Relaxed structures from a DFT study of Cd on Si's site in Si3N4 (P31c)

They can include metastable forms and reference structures, such as a clean host or a free molecule. Learned potentials proposed many of the starting structures, and made any amorphous part.

A periodic cell (CdN96Si71, charge -4), relaxed in r2SCAN:
168
Lattice="0 13.4278 0 11.6288 6.7139 0 -3.8763 6.7139 -11.2395" pbc="T T T"
Si -2.317 10.543 -11.218
Si 3.657 12.903 -11.235
N 5.031 17.771 -11.198
Si 7.532 19.585 -11.195
N -2.407 13.363 -11.058
N 1.185 15.583 -11.067
N 1.315 20.161 -11.065
N -2.633 8.834 -11.019
N 1.241 11.361 -11.02
N 5.307 13.412 -11.028
N -2.654 17.994 -11.017
N 5.061 22.308 -11.046
N 2.029 17.876 -9.783
N 2.732 9.543 -9.689
N -1.684 11.121 -9.687
N 2.864 13.15 -9.701
N 6.627 15.984 -9.731
N -1.128 16.055 -9.708
N -1.057 19.837 -9.727
N 6.871 19.913 -9.716
N 3.582 20.409 -9.692
N 6.073 24.533 -9.734
Si 1.329 12.338 -9.589
Si 6.117 12.838 -9.602
Si -1.611 12.871 -9.601
N 7.755 13.403 -9.593
N 0.023 13.46 -9.597
Si 8.085 15.106 -9.607
Si 0.39 15.174 -9.571
Si -2.565 18.997 -9.6
Si 2.159 19.606 -9.627
Si 4.129 21.923 -9.608
Cd 4.986 18.841 -9.351
N -0.002 8.956 -8.74
N 3.98 15.704 -8.708
N 7.787 22.403 -8.721
Si 6.41 23.399 -8.451
Si -0.252 7.261 -8.425
Si 1.566 9.641 -8.438
Si -1.353 9.99 -8.415
Si 3.668 14.04 -8.42
Si -2.27 16.308 -8.431
Si 2.801 17.009 -8.437
Si 7.568 20.695 -8.447
Si 5.6 16.232 -8.327
N -2.615 8.806 -8.214
N 1.183 11.321 -8.202
N 5.285 13.377 -8.208
N -2.397 13.487 -8.202
N 1.358 15.578 -8.24
N -2.629 17.991 -8.214
N 1.34 20.112 -8.184
N 5.121 22.278 -8.228
N 5.716 17.716 -7.512
N -1.05 7.013 -6.891
N 2.17 9.014 -6.918
N -1.162 10.81 -6.88
N 6.594 10.8 -6.915
N 2.864 13.743 -6.888
N 6.225 15.522 -6.857
N -1.661 15.75 -6.89
Si 4.186 18.34 -6.919
N 6.768 20.504 -6.884
Si 2.262 7.255 -6.828
Si 8.093 11.671 -6.798
Si 0.303 11.75 -6.781
N 7.79 13.345 -6.788
N 0.03 13.452 -6.769
Si 6.151 13.867 -6.777
Si -1.598 14.02 -6.775
Si 9.044 14.537 -6.776
Si 1.35 14.61 -6.827
N 3.889 20.13 -6.799
Si 5.191 21.242 -6.825
N 2.673 17.462 -6.744
N 3.856 11.169 -5.95
Si 6.296 16.996 -5.885
N -0.014 17.902 -5.889
N 7.784 17.937 -5.863
Si -0.217 6.166 -5.624
Si 2.51 10.131 -5.64
Si 5.438 10.525 -5.646
Si 3.644 12.857 -5.63
Si -1.344 16.859 -5.605
Si 9.309 17.241 -5.602
Si 7.536 19.612 -5.613
Si 1.543 17.222 -5.549
N 1.42 6.701 -5.41
N 5.07 8.843 -5.428
N 1.241 11.306 -5.404
N 8.993 11.28 -5.404
N 5.291 13.324 -5.4
N 1.174 15.537 -5.377
N 8.98 15.551 -5.395
N 9.194 20.14 -5.389
N 4.995 18.012 -5.293
N -1.173 2.593 -4.087
N -1.039 6.407 -4.096
N 2.705 9.327 -4.1
N 6.057 11.092 -4.113
N 2.847 13.112 -4.091
N 6.575 16.091 -4.141
N 9.966 17.811 -4.082
N 6.707 19.854 -4.081
Si 2.235 6.132 -3.988
N 3.853 6.718 -3.958
Si 4.181 8.4 -4.006
Si 1.318 12.292 -3.976
Si 9.051 12.309 -4.003
Si 6.116 12.829 -3.969
N 7.735 13.431 -4.002
Si 0.297 15.107 -3.967
Si 8.004 15.163 -4
N 2.115 17.831 -4.015
Si 5.169 19.006 -3.97
Si 9.994 19.542 -3.975
N -0.005 13.403 -3.949
N -0.01 8.938 -3.124
N 7.752 8.94 -3.103
N 3.868 15.68 -3.107
Si 5.471 16.342 -2.857
Si -0.243 7.249 -2.801
Si 7.523 7.252 -2.808
Si 1.563 9.583 -2.818
Si 9.326 9.599 -2.807
Si 6.386 9.977 -2.832
Si 3.653 13.991 -2.821
Si 2.513 16.703 -2.78
Si 10.259 16.672 -2.814
N 8.922 11.278 -2.656
N 1.41 6.744 -2.606
N 5.113 8.813 -2.624
N 1.214 11.273 -2.595
N 5.291 13.46 -2.601
N 1.233 15.536 -2.589
N 8.982 15.52 -2.602
N 5.095 18.021 -2.552
N 9.161 20.125 -2.59
N 6.504 10.849 -1.352
N 6.723 7.038 -1.271
N 2.17 9.012 -1.284
N 10.03 8.975 -1.339
N 2.806 13.719 -1.316
N 10.595 13.717 -1.273
N 6.066 15.764 -1.287
N 10.468 17.515 -1.296
N 2.72 4.086 -1.248
Si 4.183 5.022 -1.162
N 3.878 6.72 -1.186
Si 2.248 7.279 -1.186
Si 10.008 7.271 -1.186
Si 5.184 7.844 -1.185
Si 0.315 11.703 -1.173
Si 8.041 11.682 -1.198
N 0.003 13.399 -1.159
N 7.735 13.402 -1.191
Si 6.112 14.021 -1.153
Si 1.3 14.546 -1.173
Si 9.05 14.524 -1.154
N 3.809 11.191 -0.399
N 7.758 17.943 -0.357
N -0.006 4.457 -0.305
Si 5.391 10.562 -0.052
Si 2.516 10.134 -0.006
Si 10.255 10.115 -0.02
Si 3.603 12.87 -0.038
Si 6.395 16.922 -0.024
Si 9.315 17.256 -0.025

A periodic cell (CdN48Si35, charge -4), relaxed in r2SCAN:
84
Lattice="3.8763 -6.7139 5.6197 -7.7525 0 5.6197 -3.8763 -6.7139 -5.6197" pbc="T T T"
N -3.896 -6.809 -3.982
Si -4.015 -5.204 -3.257
N -2.571 -8.827 -2.628
N -6.386 -6.819 -2.624
N -2.551 -4.66 -2.502
Si -5.288 -6.029 -1.419
N -1.485 -11.15 -1.316
N -5.068 -9.259 -1.349
N -8.79 -6.424 -1.315
N -0.933 -6.389 -1.258
N -1.155 -2.617 -1.293
Si -3.495 -8.504 -1.177
Si -2.467 -5.644 -1.059
N -5.744 -4.37 -1.09
N -3.723 -6.818 -1.011
Si -7.918 -7.231 -0.065
Si -1.276 -10.044 0.041
Si -6.152 -9.542 -0.03
Si -0.083 -7.231 0.005
Si -5.305 -3.184 0.02
Si -2.327 -2.894 -0.041
N -2.721 -9.237 0.062
N -6.293 -6.751 0.08
N -2.673 -4.552 0.242
N -5.556 -8.986 1.52
N -8.749 -7.003 1.488
N -0.723 -6.801 1.463
N -1.687 -2.358 1.481
N -1.167 -10.757 1.624
Si -10.282 -7.822 1.611
Cd -2.574 -7.766 1.575
Si -5.565 -7.208 1.562
N -4.986 -3.842 1.591
Si -1.646 -0.642 1.622
N -4.143 -6.419 1.73
Si -3.616 -4.891 1.671
N -3.869 -11.177 2.53
N -7.723 -4.448 2.489
N 0.093 -4.4 2.595
Si -4.075 -12.868 2.813
Si -5.202 -10.105 2.824
Si -7.98 -6.144 2.795
Si -0.105 -6.102 2.801
Si -6.17 -3.76 2.813
Si 1.682 -3.789 2.848
Si -9.117 -3.464 2.785
Si -1.315 -3.423 2.798
Si -2.318 -10.491 2.926
N -6.468 -11.292 3.003
N -6.382 -6.714 3.015
N 1.518 -6.661 3.034
N -2.587 -4.558 3.019
N -6.532 -2.09 3.069
N -2.571 -8.908 3.31
N -0.957 -6.346 4.328
N -5.542 -4.392 4.316
N -5.062 -9.259 4.351
Si -5.442 -6.139 4.362
Si -2.506 -5.564 4.421
Si -6.405 -12.244 4.498
Si -3.565 -8.398 4.51
N -3.811 -6.677 4.455
Si 2.343 -6.133 4.45
Si -7.432 -1.695 4.474
N -7.727 -8.928 5.348
N -0.016 -8.921 5.275
N -3.876 -2.232 5.285
Si -6.182 -9.657 5.64
Si -0.198 -7.232 5.595
Si -5.202 -3.275 5.605
N -6.48 -11.278 5.829
N -6.176 -6.751 5.768
N 1.456 -6.744 5.804
N -2.626 -4.539 5.809
N -6.498 -2.148 5.835
N -2.687 -8.758 5.943
N -1.01 -6.977 7.127
N -4.989 -4.08 7.134
N -5.55 -9.011 7.169
Si -5.46 -7.277 7.246
Si -3.506 -4.978 7.246
Si -2.533 -7.779 7.314
N -3.837 -6.668 7.291
N -3.813 -6.724 10.097

A periodic cell (CdN48Si35, charge +3, net moment 1 μB), relaxed in HSE06:
84
Lattice="3.8763 -6.7139 5.6197 -7.7525 0 5.6197 -3.8763 -6.7139 -5.6197" pbc="T T T"
N -3.904 -6.748 -3.958
N -6.395 -6.696 -2.615
N -2.611 -4.565 -2.595
N -2.634 -8.782 -2.444
N -1.672 -11.175 -1.271
N -5.076 -9.317 -1.253
N -3.95 -6.603 -1.328
N -8.829 -6.377 -1.269
N -1.026 -6.383 -1.33
N -5.646 -4.407 -1.285
N -1.177 -2.621 -1.28
Si -3.723 -8.295 -1.192
Si -5.627 -6.1 -1.198
Si -2.539 -5.58 -1.171
Si -0.789 -10.404 -0.069
Si -0.23 -7.235 -0.084
Si -6.261 -9.623 -0.006
Si -8.033 -7.284 -0.024
Si -5.308 -3.297 -0.004
Si -2.315 -2.892 -0.005
N -6.375 -6.777 0.181
N -2.67 -4.579 0.2
N -3.244 -7.347 0.399
N -3.923 -6.786 1.35
N -5.634 -9.069 1.513
N -8.817 -6.996 1.514
N -0.749 -6.991 1.545
N -5.022 -4.102 1.526
N -1.749 -2.317 1.536
N -1.149 -10.82 1.579
Si -5.602 -7.369 1.604
Si -3.546 -4.998 1.614
Si -1.678 -0.589 1.642
Si 0.297 -11.793 1.731
Si -10.316 -7.847 1.682
N -3.955 -11.222 2.433
N -7.738 -4.467 2.446
N 0.03 -4.362 2.55
Si -4.162 -12.889 2.794
Si -2.432 -10.546 2.794
Si -5.271 -10.173 2.788
Si -7.969 -6.144 2.759
Si -6.171 -3.823 2.81
Si -9.05 -3.435 2.805
Si -1.375 -3.416 2.813
Cd -0.327 -8.815 2.909
Si -0.208 -6.002 2.857
Si 1.604 -3.757 2.871
N -6.558 -11.32 3.012
N -2.596 -8.908 3.034
N -6.327 -6.684 2.981
N 1.388 -6.699 3.015
N -2.591 -4.65 2.986
N -6.576 -2.147 3.037
N -5.041 -9.343 4.311
N -3.878 -6.737 4.334
N -1.019 -6.383 4.346
N -5.584 -4.414 4.34
Si -6.491 -12.327 4.398
Si -3.514 -8.444 4.36
Si 2.224 -6.209 4.444
Si -5.489 -6.143 4.399
Si -2.581 -5.618 4.429
Si -7.444 -1.726 4.479
N -0.039 -8.965 5.216
N -7.804 -8.92 5.26
N -3.939 -2.248 5.286
Si -6.166 -9.493 5.575
Si -0.259 -7.252 5.64
Si -5.268 -3.296 5.634
N -6.838 -11.201 5.754
N -2.674 -8.832 5.839
N -6.314 -6.795 5.768
N 1.394 -6.771 5.827
N -2.732 -4.594 5.8
N -6.547 -2.14 5.892
N -5.654 -9.02 7.175
Si -5.522 -7.265 7.23
N -1.065 -7.058 7.152
N -3.905 -6.718 7.242
Si -3.6 -5.016 7.24
N -5.062 -4.079 7.182
Si -2.601 -7.856 7.257
N -3.9 -6.746 10.081

A periodic cell (CdN48Si35, charge +2), relaxed in HSE06:
84
Lattice="3.8763 -6.7139 5.6197 -7.7525 0 5.6197 -3.8763 -6.7139 -5.6197" pbc="T T T"
N -3.899 -6.752 -3.958
N -6.397 -6.705 -2.618
N -2.59 -4.597 -2.58
N -2.633 -8.788 -2.448
N -3.964 -6.605 -1.354
N -1.661 -11.157 -1.251
N -5.071 -9.32 -1.256
N -8.827 -6.388 -1.261
N -0.998 -6.393 -1.294
N -5.658 -4.419 -1.272
N -1.168 -2.622 -1.274
Si -3.721 -8.296 -1.204
Si -5.632 -6.108 -1.2
Si -2.52 -5.615 -1.14
Si -0.78 -10.39 -0.043
Si -6.252 -9.63 -0.005
Si -8.029 -7.292 -0.01
Si -0.225 -7.197 0.04
Si -5.299 -3.299 -0.006
Si -2.325 -2.89 -0.018
N -6.372 -6.791 0.179
N -2.68 -4.572 0.198
N -3.259 -7.295 0.332
N -3.922 -6.773 1.325
N -5.621 -9.073 1.514
N -8.805 -7.003 1.531
N -5.018 -4.095 1.53
N -1.751 -2.32 1.529
N -1.152 -10.829 1.6
Si -5.582 -7.37 1.599
N -0.846 -6.959 1.563
Si -3.537 -5.003 1.618
Si -1.673 -0.594 1.637
Si -10.308 -7.849 1.686
Si 0.302 -11.791 1.75
N -3.965 -11.245 2.436
N -7.733 -4.474 2.463
N 0.032 -4.364 2.55
Si -4.167 -12.909 2.794
Si -2.445 -10.574 2.809
Si -5.264 -10.174 2.799
Cd -0.47 -8.713 2.845
Si -7.957 -6.154 2.794
Si -0.196 -6.039 2.778
Si -6.164 -3.831 2.817
Si -9.055 -3.445 2.815
Si -1.375 -3.427 2.808
Si 1.602 -3.771 2.879
N -6.554 -11.322 3.021
N -2.67 -8.952 3.041
N -6.304 -6.683 2.973
N 1.431 -6.663 3.015
N -2.618 -4.619 3.004
N -6.562 -2.151 3.043
N -5.057 -9.346 4.323
N -3.855 -6.74 4.326
N -0.992 -6.366 4.336
N -5.576 -4.425 4.348
Si -6.486 -12.321 4.414
Si -3.532 -8.453 4.373
Si -5.47 -6.161 4.403
Si 2.235 -6.194 4.443
Si -2.556 -5.623 4.419
Si -7.437 -1.724 4.48
N -0.044 -8.96 5.189
N -7.809 -8.901 5.311
N -3.932 -2.256 5.293
Si -6.178 -9.467 5.596
Si -0.25 -7.244 5.618
Si -5.262 -3.305 5.638
N -6.833 -11.196 5.77
N -2.673 -8.844 5.841
N -6.265 -6.826 5.757
N 1.406 -6.772 5.825
N -2.72 -4.601 5.803
N -6.535 -2.139 5.893
N -1.055 -7.075 7.143
N -5.628 -9.024 7.187
Si -5.507 -7.265 7.241
N -3.882 -6.722 7.248
Si -3.589 -5.022 7.244
N -5.053 -4.081 7.188
Si -2.593 -7.867 7.256
N -3.888 -6.743 10.094

A periodic cell (CdN48Si35, charge +1, net moment 3 μB), relaxed in HSE06:
84
Lattice="3.8763 -6.7139 5.6197 -7.7525 0 5.6197 -3.8763 -6.7139 -5.6197" pbc="T T T"
N -3.878 -6.732 -3.938
N -2.653 -8.846 -2.61
N -6.319 -6.65 -2.595
N -2.617 -4.629 -2.58
N -1.57 -11.146 -1.325
N -5.112 -9.28 -1.329
N -8.8 -6.418 -1.298
N -1.035 -6.396 -1.273
N -1.167 -2.615 -1.279
Si -3.567 -8.495 -1.174
N -5.51 -4.469 -1.22
Si -5.505 -6.19 -1.124
Si -2.574 -5.599 -1.134
N -3.867 -6.764 -1.038
Si -0.105 -7.238 -0.097
Si -1.378 -10.047 0.008
Si -6.204 -9.603 -0.031
Si -8.038 -7.288 -0.021
Si -5.237 -3.244 -0.017
Si -2.32 -2.867 -0.02
N -2.756 -9.141 0.105
N -6.409 -6.764 0.206
N -2.699 -4.553 0.224
N -0.748 -6.769 1.442
N -5.599 -9.035 1.527
N -8.812 -7.004 1.517
N -1.708 -2.302 1.512
N -1.147 -10.866 1.552
Si -10.32 -7.85 1.634
Si -5.668 -7.314 1.645
N -5.043 -3.931 1.552
Si -1.635 -0.57 1.641
Si 0.33 -11.753 1.652
Cd -2.527 -7.789 1.668
N -4.15 -6.499 1.672
Si -3.621 -4.861 1.655
N -3.882 -11.178 2.517
N -7.759 -4.457 2.49
N 0.035 -4.415 2.544
Si -4.102 -12.872 2.815
Si -5.253 -10.163 2.806
Si -8.032 -6.13 2.795
Si -6.204 -3.784 2.809
Si 1.637 -3.801 2.816
Si -9.111 -3.438 2.818
Si -1.356 -3.409 2.794
Si -2.264 -10.695 2.855
Si -0.1 -6.077 2.869
N -6.508 -11.327 3.01
N -6.421 -6.721 3.049
N 1.489 -6.686 3.024
N -2.614 -4.591 3.003
N -6.561 -2.114 3.046
N -2.597 -9.046 3.295
N -5.092 -9.33 4.34
N -3.853 -6.736 4.309
N -0.996 -6.398 4.318
N -5.561 -4.404 4.308
Si -6.438 -12.302 4.447
Si -5.483 -6.126 4.38
Si -2.534 -5.59 4.41
Si -3.63 -8.454 4.547
Si 2.299 -6.142 4.452
Si -7.444 -1.707 4.467
N -0.014 -8.93 5.262
N -3.904 -2.251 5.298
N -7.781 -8.943 5.401
Si -6.204 -9.61 5.65
Si -0.203 -7.25 5.611
Si -5.237 -3.292 5.605
N -6.547 -11.297 5.841
N -6.212 -6.783 5.762
N 1.437 -6.728 5.825
N -2.67 -4.589 5.801
N -6.513 -2.135 5.837
N -2.646 -8.814 5.876
N -1.004 -7.015 7.145
N -5.028 -4.109 7.127
N -5.559 -9.028 7.159
Si -5.471 -7.295 7.242
N -3.848 -6.712 7.228
Si -3.554 -5.013 7.235
Si -2.532 -7.82 7.293
N -3.849 -6.728 10.098

A periodic cell (CdN48Si35, net moment 2 μB), relaxed in HSE06:
84
Lattice="3.8763 -6.7139 5.6197 -7.7525 0 5.6197 -3.8763 -6.7139 -5.6197" pbc="T T T"
N -3.88 -6.727 -3.94
N -2.651 -8.847 -2.627
N -6.325 -6.702 -2.583
N -2.62 -4.627 -2.581
N -1.581 -11.147 -1.319
N -5.087 -9.3 -1.32
N -8.8 -6.422 -1.293
N -1.039 -6.406 -1.285
N -1.175 -2.613 -1.276
Si -3.566 -8.469 -1.213
N -5.517 -4.483 -1.219
Si -5.508 -6.187 -1.134
Si -2.564 -5.597 -1.134
N -3.864 -6.761 -1.05
Si -1.328 -10.051 0
Si -6.195 -9.604 -0.017
Si -8.028 -7.29 -0.022
Si -0.139 -7.232 -0.048
Si -5.265 -3.224 -0.041
Si -2.335 -2.864 -0.019
N -2.719 -9.11 0.07
N -6.397 -6.777 0.204
N -2.703 -4.549 0.217
N -0.787 -6.77 1.438
N -5.576 -9.037 1.529
N -8.81 -7.005 1.51
N -5.048 -3.926 1.543
N -1.698 -2.309 1.511
N -1.157 -10.85 1.553
Si -10.32 -7.843 1.622
Si -5.652 -7.314 1.647
Si -3.625 -4.857 1.646
Si -1.637 -0.576 1.643
Si 0.315 -11.74 1.655
Cd -2.524 -7.834 1.692
N -4.135 -6.501 1.663
N -3.869 -11.206 2.52
N -7.764 -4.459 2.493
N 0.038 -4.427 2.556
Si -4.095 -12.882 2.813
Si -5.211 -10.162 2.819
Si -8.029 -6.137 2.798
Si -0.133 -6.114 2.834
Si -6.205 -3.781 2.802
Si 1.629 -3.812 2.813
Si -9.117 -3.435 2.816
Si -1.351 -3.426 2.787
Si -2.277 -10.61 2.88
N -6.498 -11.319 3.014
N -6.416 -6.719 3.043
N 1.483 -6.678 3.027
N -2.625 -4.581 3.005
N -6.559 -2.113 3.061
N -2.554 -9.03 3.329
N -5.075 -9.33 4.35
N -3.857 -6.73 4.315
N -0.999 -6.381 4.326
N -5.564 -4.407 4.306
Si -6.438 -12.299 4.447
Si -5.487 -6.137 4.389
Si -2.54 -5.592 4.408
Si -3.574 -8.465 4.507
Si 2.287 -6.148 4.451
Si -7.45 -1.708 4.468
N -0.018 -8.922 5.272
N -3.897 -2.256 5.3
N -7.771 -8.941 5.352
Si -6.199 -9.599 5.635
Si -0.217 -7.246 5.611
Si -5.235 -3.296 5.602
N -6.559 -11.291 5.84
N -6.232 -6.77 5.774
N 1.432 -6.733 5.83
N -2.67 -4.586 5.803
N -6.509 -2.135 5.834
N -2.68 -8.822 5.916
N -5.026 -4.107 7.129
N -5.576 -9.027 7.163
Si -5.484 -7.292 7.246
N -1.014 -7.019 7.15
N -3.857 -6.706 7.243
Si -3.547 -5.012 7.243
Si -2.546 -7.826 7.296
N -3.853 -6.726 10.102

A periodic cell (CdN48Si35, charge -2), relaxed in HSE06:
84
Lattice="3.8763 -6.7139 5.6197 -7.7525 0 5.6197 -3.8763 -6.7139 -5.6197" pbc="T T T"
N -3.879 -6.726 -3.977
N -2.647 -8.847 -2.628
N -6.327 -6.696 -2.594
N -2.615 -4.631 -2.591
N -1.537 -11.145 -1.323
N -5.124 -9.263 -1.336
N -8.805 -6.426 -1.301
N -1.04 -6.406 -1.272
N -1.174 -2.616 -1.281
Si -3.563 -8.486 -1.193
N -3.86 -6.771 -1.151
N -5.513 -4.487 -1.219
Si -5.491 -6.199 -1.134
Si -2.575 -5.613 -1.138
Si -1.366 -10.021 0.003
Si -6.194 -9.588 -0.019
Si -8.03 -7.292 -0.022
Si -0.153 -7.231 -0.003
Si -5.26 -3.227 -0.038
Si -2.337 -2.879 -0.018
N -2.762 -9.15 0.072
N -6.414 -6.782 0.187
N -2.706 -4.55 0.207
N -5.592 -9.022 1.528
N -8.816 -7.003 1.509
N -0.765 -6.834 1.473
N -5.029 -3.9 1.55
N -1.695 -2.31 1.504
Si 0.315 -11.737 1.644
N -1.153 -10.848 1.553
Si -10.323 -7.848 1.627
Si -5.604 -7.266 1.636
Si -3.642 -4.925 1.642
Si -1.635 -0.577 1.637
Cd -2.592 -7.786 1.672
N -4.177 -6.466 1.65
N -3.866 -11.195 2.526
N -7.757 -4.469 2.498
N 0.04 -4.412 2.591
Si -4.09 -12.871 2.81
Si -5.209 -10.14 2.811
Si -8.023 -6.156 2.817
Si -0.146 -6.114 2.804
Si -6.19 -3.791 2.798
Si 1.625 -3.812 2.832
Si -9.112 -3.445 2.811
Si -1.359 -3.427 2.8
Si -2.271 -10.584 2.882
N -6.487 -11.315 3.009
N -6.428 -6.745 3.048
N 1.488 -6.663 3.027
N -2.626 -4.583 3.003
N -6.557 -2.12 3.065
N -2.531 -9.014 3.339
N -0.989 -6.365 4.335
N -5.563 -4.422 4.308
Si -6.438 -12.294 4.443
N -5.067 -9.326 4.352
N -3.838 -6.735 4.423
Si -5.47 -6.167 4.378
Si 2.293 -6.134 4.445
Si -2.542 -5.595 4.408
Si -3.556 -8.456 4.508
Si -7.45 -1.71 4.468
N -7.775 -8.945 5.338
N -0.014 -8.918 5.269
N -3.913 -2.26 5.302
Si -6.21 -9.585 5.625
Si -0.214 -7.24 5.6
Si -5.239 -3.31 5.604
N -6.542 -11.289 5.837
N -6.225 -6.786 5.768
N 1.436 -6.728 5.824
N -2.67 -4.574 5.806
N -6.514 -2.143 5.834
N -2.681 -8.836 5.929
N -1.012 -7.017 7.149
N -5.029 -4.112 7.134
N -5.572 -9.029 7.163
Si -5.488 -7.288 7.246
Si -3.544 -5.01 7.242
Si -2.545 -7.83 7.298
N -3.852 -6.706 7.277
N -3.848 -6.729 10.102

A periodic cell (CdN48Si35, charge -3, net moment 1 μB), relaxed in HSE06:
84
Lattice="3.8763 -6.7139 5.6197 -7.7525 0 5.6197 -3.8763 -6.7139 -5.6197" pbc="T T T"
N -3.832 -6.726 -3.971
N -6.27 -6.715 -2.656
N -2.629 -8.85 -2.62
N -2.604 -4.659 -2.614
N -1.543 -11.127 -1.33
N -5.1 -9.289 -1.326
N -8.767 -6.418 -1.312
N -1.026 -6.404 -1.275
N -1.206 -2.728 -1.305
Si -3.549 -8.493 -1.191
N -3.846 -6.785 -1.153
Si -5.478 -6.222 -1.179
N -5.499 -4.499 -1.215
Si -2.571 -5.618 -1.148
Si -1.357 -10.018 -0.001
Si -6.176 -9.601 -0.018
Si -8.012 -7.303 -0.037
Si -0.146 -7.233 -0.005
Si -5.255 -3.23 -0.022
Si -2.337 -2.9 -0.02
N -2.743 -9.133 0.084
N -6.392 -6.798 0.163
N -2.735 -4.569 0.203
N -1.129 -10.841 1.546
N -5.567 -9.026 1.521
N -8.78 -7.021 1.506
N -0.757 -6.842 1.473
N -1.763 -2.371 1.538
Si -1.562 -0.64 1.508
Si 0.331 -11.75 1.625
Si -10.291 -7.857 1.629
Si -5.597 -7.271 1.624
N -5.031 -3.884 1.578
Cd -2.589 -7.784 1.694
N -4.175 -6.468 1.661
Si -3.653 -4.923 1.651
N -3.838 -11.203 2.518
N -7.736 -4.49 2.466
N 0.041 -4.421 2.592
Si -4.038 -12.893 2.79
Si -5.177 -10.143 2.802
Si -8.004 -6.165 2.81
Si -0.141 -6.123 2.808
Si -6.208 -3.753 2.83
Si 1.628 -3.813 2.823
Si -9.099 -3.481 2.783
Si -1.372 -3.451 2.814
Si -2.247 -10.594 2.883
N -6.46 -11.295 2.993
N -6.418 -6.767 3.049
N 1.494 -6.668 3.028
N -2.628 -4.614 3.015
N -6.632 -2.108 3.142
N -2.516 -9.025 3.355
N -5.05 -9.332 4.347
N -0.996 -6.385 4.33
N -5.56 -4.432 4.313
Si -6.408 -12.286 4.419
N -3.836 -6.751 4.431
Si -5.464 -6.175 4.376
Si 2.3 -6.117 4.447
Si -2.542 -5.615 4.416
Si -3.541 -8.468 4.528
Si -7.609 -1.676 4.645
N -7.763 -8.944 5.328
N -0.014 -8.915 5.278
N -3.887 -2.273 5.289
Si -6.198 -9.588 5.617
Si -0.219 -7.235 5.615
Si -5.222 -3.313 5.601
N -6.517 -11.287 5.824
N -6.219 -6.79 5.769
N 1.392 -6.648 5.825
N -2.657 -4.586 5.808
N -6.469 -2.158 5.859
N -2.68 -8.843 5.957
N -5.014 -4.119 7.134
N -5.565 -9.035 7.154
Si -5.479 -7.293 7.25
N -1.02 -7.034 7.165
Si -3.531 -5.018 7.247
N -3.849 -6.708 7.268
Si -2.557 -7.852 7.361
N -3.833 -6.662 10.048

A periodic cell (CdN48Si35, charge -4), relaxed in HSE06:
84
Lattice="3.8763 -6.7139 5.6197 -7.7525 0 5.6197 -3.8763 -6.7139 -5.6197" pbc="T T T"
N -3.763 -6.689 -3.917
N -6.234 -6.726 -2.706
N -2.621 -8.838 -2.609
N -2.587 -4.629 -2.602
N -1.549 -11.088 -1.351
N -5.094 -9.312 -1.311
N -8.755 -6.415 -1.322
N -1.022 -6.403 -1.282
N -1.221 -2.75 -1.259
Si -3.553 -8.496 -1.188
Si -5.483 -6.245 -1.236
Si -2.577 -5.627 -1.161
N -5.499 -4.509 -1.223
N -3.842 -6.795 -1.147
Si -7.996 -7.3 -0.054
Si -1.351 -10.006 -0.003
Si -6.178 -9.608 -0.013
Si -0.14 -7.228 -0.011
Si -5.267 -3.242 -0.023
Si -2.386 -2.948 -0.003
N -2.739 -9.125 0.089
N -6.373 -6.809 0.145
N -2.764 -4.611 0.204
Si -1.39 -0.77 1.231
N -1.115 -10.826 1.54
N -5.573 -9.036 1.527
N -8.728 -7.018 1.51
N -0.758 -6.831 1.462
Si 0.351 -11.728 1.638
Si -5.599 -7.28 1.616
N -5.039 -3.905 1.572
N -1.899 -2.428 1.583
Si -10.239 -7.825 1.661
Cd -2.576 -7.788 1.702
N -4.172 -6.494 1.682
Si -3.67 -4.944 1.658
N -3.842 -11.216 2.507
N -7.726 -4.483 2.474
N 0.026 -4.405 2.586
Si -3.988 -12.927 2.768
Si -5.174 -10.158 2.804
Si -7.982 -6.15 2.813
Si -0.148 -6.11 2.799
Si 1.617 -3.795 2.803
Si -6.207 -3.71 2.838
Si -9.065 -3.455 2.812
Si -1.41 -3.46 2.826
Si -2.25 -10.617 2.875
N -6.471 -11.292 2.997
N -6.408 -6.771 3.049
N 1.491 -6.638 3.003
N -2.64 -4.645 3.024
N -6.638 -2.103 3.142
N -2.53 -9.043 3.345
N -5.05 -9.337 4.347
N -1 -6.395 4.319
N -5.558 -4.428 4.314
Si -6.403 -12.295 4.415
N -3.837 -6.761 4.437
Si -5.457 -6.169 4.371
Si 2.279 -6.068 4.422
Si -2.542 -5.632 4.425
Si -3.539 -8.478 4.527
Si -7.822 -1.588 4.959
N -7.753 -8.937 5.329
N -0.032 -8.921 5.263
N -3.883 -2.275 5.284
Si -6.189 -9.587 5.625
Si -0.213 -7.234 5.615
Si -5.236 -3.292 5.586
N -6.501 -11.282 5.823
N -6.215 -6.787 5.763
N 1.367 -6.589 5.793
N -2.656 -4.592 5.81
N -6.45 -2.124 5.888
N -2.683 -8.846 5.952
N -5.019 -4.109 7.122
N -5.563 -9.026 7.166
Si -5.469 -7.285 7.245
N -1.023 -7.036 7.154
Si -3.536 -5.018 7.247
N -3.846 -6.704 7.262
Si -2.557 -7.869 7.384
N -3.859 -6.625 10.043
